Relaxed structures: MgTiO3

Hydrostatic pressure was applied to MgTiO3. The atoms and the lattice relaxed at each pressure.

MgTiO3 (R-3), at 3 GPa, relaxed in PBEsol (Quantum ESPRESSO):
{"group": "R-3", "cell": {"a": 5.029, "c": 13.76}, "sites": [["Mg", "6c", 0, 0, 0.3552], ["O", "18f", 0.0184, 0.6461, 0.4198], ["Ti", "6c", 0, 0, 0.1443]]}

MgTiO3 (R-3), at 6 GPa, relaxed in PBEsol (Quantum ESPRESSO):
{"group": "R-3", "cell": {"a": 5.007, "c": 13.661}, "sites": [["Mg", "6c", 0, 0, 0.3552], ["O", "18f", 0.019, 0.647, 0.4196], ["Ti", "6c", 0, 0, 0.1443]]}

MgTiO3 (R-3), at 9 GPa, relaxed in PBEsol (Quantum ESPRESSO):
{"group": "R-3", "cell": {"a": 4.987, "c": 13.569}, "sites": [["Mg", "6c", 0, 0, 0.3553], ["O", "18f", 0.0188, 0.3138, 0.7527], ["Ti", "6c", 0, 0, 0.1442]]}
